Crystal record: HfTi3S8 (P-3m1)

This crystal was modelled from HfS2 (P-3m1) by replacing 75% of the Hf by Ti in an ordered pattern.

How was it computed?
VASP relaxed the cell in PBE+D3(BJ), with PBE PAW potentials (S, Ti_sv, Hf_pv), a 450 eV cutoff, Gaussian smearing of 0.1 eV.

Computing times, on virtual CPUs of a shared server
Method | k-points | One run
PBE+D3(BJ) (VASP) | 5×5×5 | 3.1 min on 1 CPU
One run is the wall time to compute the 12-atom cell from scratch, at fixed geometry with those k-points, plus any analysis of its bands, orbitals and charges, which differs between methods.

The density of states is a broadened average over interpolated bands, and can be 20% or more from the value at the Fermi level itself. The formation energy's elemental references include the S8 molecule.

Where are the atoms?
data_HfTi3S8
_symmetry_space_group_name_H-M 'P-3m1'
_symmetry_Int_Tables_number 164
_cell_length_a 6.852
_cell_length_b 6.852
_cell_length_c 5.561
_cell_angle_alpha 90
_cell_angle_beta 90
_cell_angle_gamma 120
loop_
_atom_site_label
_atom_site_fract_x
_atom_site_fract_y
_atom_site_fract_z
S1 0.1721 0.3443 0.2595
S2 0.6667 0.3333 0.2522
Ti1 0 0.5 0
Hf1 0 0 0

What is known of its stability?
At 0 K, PBE+D3(BJ) finds no imaginary vibration at the zone centre. Its PBE+D3(BJ) energy of mixing from HfS2 and TiS2 in the P-3m1 structure is +16 meV/atom.

What does the calculation predict?
Formation energy (eV/atom): PBE+D3(BJ) gives −1.467
Volume per atom (Å³): PBE+D3(BJ) gives 18.84
Density of states within 0.4 eV of E_F (states/eV per atom): PBE+D3(BJ) gives 0.17

It has no band gap in PBE+D3(BJ), and the states at the Fermi level are mainly S p and Ti d.